Relaxed structures: InAs

In InAs, a fraction x of the In atoms was replaced by Ga. Every composition used one cell of 8 atoms with 4 of these sites, and the atoms and the lattice relaxed.

InAs (P42/mnm), relaxed in WC (GPAW):
{"group": "P4_2/mnm", "cell": {"a": 7.427, "c": 4.312}, "sites": [["As", "4g", 0.1803, 0.8197, 0], ["In", "4f", 0.1783, 0.1783, 0]]}

InAs (P42/mnm), relaxed in LDA (SIESTA):
{"group": "P4_2/mnm", "cell": {"a": 7.39, "c": 4.303}, "sites": [["As", "4g", 0.1805, 0.8195, 0], ["In", "4f", 0.1783, 0.1783, 0]]}

In3GaAs4 (Amm2), relaxed in r2SCAN (our DFT code):
{"group": "Amm2", "cell": {"a": 4.245, "b": 10.481, "c": 10.247}, "sites": [["As", "2b", 0.5, 0, 0.3064], ["As", "2b", 0.5, 0, 0.6794], ["As", "4d", 0, 0.1763, 0.0101], ["Ga", "2a", 0, 0, 0.1753], ["In", "2a", 0, 0, 0.825], ["In", "4e", 0.5, 0.1786, 0.4969]]}

In3GaAs4 (Amm2), relaxed in r2SCAN-L (VASP):
{"group": "Amm2", "cell": {"a": 4.262, "b": 10.524, "c": 10.288}, "sites": [["As", "2b", 0.5, 0, 0.3066], ["As", "2b", 0.5, 0, 0.679], ["As", "4d", 0, 0.176, 0.0102], ["Ga", "2a", 0, 0, 0.1756], ["In", "2a", 0, 0, 0.8249], ["In", "4e", 0.5, 0.1789, 0.4967]]}

InGaAs2 (Cmmm), relaxed in r2SCAN (our DFT code):
{"group": "Cmmm", "cell": {"a": 9.966, "b": 10.413, "c": 4.156}, "sites": [["As", "4g", 0.1924, 0, 0], ["As", "4j", 0, 0.3289, 0.5], ["Ga", "4h", 0.1731, 0.5, 0.5], ["In", "4i", 0, 0.1788, 0]]}

InGaAs2 (Cmmm), relaxed in WC (GPAW):
{"group": "Cmmm", "cell": {"a": 9.959, "b": 10.412, "c": 4.163}, "sites": [["As", "4g", 0.1905, 0, 0], ["As", "4j", 0, 0.3283, 0.5], ["Ga", "4h", 0.1741, 0.5, 0.5], ["In", "4i", 0, 0.1794, 0]]}

InGaAs2 (Cmmm), relaxed in r2SCAN-L (VASP):
{"group": "Cmmm", "cell": {"a": 10.002, "b": 10.455, "c": 4.168}, "sites": [["As", "4g", 0.1927, 0, 0], ["As", "4j", 0, 0.3287, 0.5], ["Ga", "4h", 0.1722, 0.5, 0.5], ["In", "4i", 0, 0.1783, 0]]}

InGaAs2 (Cmmm), relaxed in LDA (SIESTA):
{"group": "Cmmm", "cell": {"a": 9.885, "b": 10.354, "c": 4.142}, "sites": [["As", "4g", 0.1913, 0, 0], ["As", "4j", 0, 0.3288, 0.5], ["Ga", "4h", 0.174, 0.5, 0.5], ["In", "4i", 0, 0.1794, 0]]}

InGa3As4 (Amm2), relaxed in r2SCAN (our DFT code):
{"group": "Amm2", "cell": {"a": 4.084, "b": 9.889, "c": 10.096}, "sites": [["As", "2b", 0.5, 0, 0.3162], ["As", "2b", 0.5, 0, 0.6692], ["As", "4d", 0, 0.1876, 0.0092], ["Ga", "2a", 0, 0, 0.1777], ["Ga", "4e", 0.5, 0.1749, 0.4976], ["In", "2a", 0, 0, 0.8234]]}

InGa3As4 (Amm2), relaxed in PBEsol (our DFT code):
{"group": "Amm2", "cell": {"a": 4.077, "b": 9.876, "c": 10.075}, "sites": [["As", "2b", 0.5, 0, 0.3168], ["As", "2b", 0.5, 0, 0.6688], ["As", "4d", 0, 0.1869, 0.0092], ["Ga", "2a", 0, 0, 0.1781], ["Ga", "4e", 0.5, 0.1755, 0.4973], ["In", "2a", 0, 0, 0.8232]]}

InGa3As4 (Amm2), relaxed in WC (GPAW):
{"group": "Amm2", "cell": {"a": 4.095, "b": 9.91, "c": 10.107}, "sites": [["As", "2b", 0.5, 0, 0.3168], ["As", "2b", 0.5, 0, 0.6701], ["As", "4d", 0, 0.1865, 0.0086], ["Ga", "2a", 0, 0, 0.178], ["Ga", "4e", 0.5, 0.1754, 0.4974], ["In", "2a", 0, 0, 0.8231]]}

InGa3As4 (Amm2), relaxed in r2SCAN-L (VASP):
{"group": "Amm2", "cell": {"a": 4.097, "b": 9.924, "c": 10.139}, "sites": [["As", "2b", 0.5, 0, 0.3166], ["As", "2b", 0.5, 0, 0.6685], ["As", "4d", 0, 0.1871, 0.0096], ["Ga", "2a", 0, 0, 0.1788], ["Ga", "4e", 0.5, 0.1752, 0.4968], ["In", "2a", 0, 0, 0.8233]]}

GaAs (P42/mnm), relaxed in WC (GPAW):
{"group": "P4_2/mnm", "cell": {"a": 6.95, "c": 4.029}, "sites": [["As", "4g", 0.1823, 0.8177, 0], ["Ga", "4f", 0.1758, 0.1758, 0]]}

GaAs (P42/mnm), relaxed in r2SCAN-L (VASP):
{"group": "P4_2/mnm", "cell": {"a": 6.942, "c": 4.032}, "sites": [["As", "4g", 0.1821, 0.8179, 0], ["Ga", "4f", 0.1767, 0.1767, 0]]}
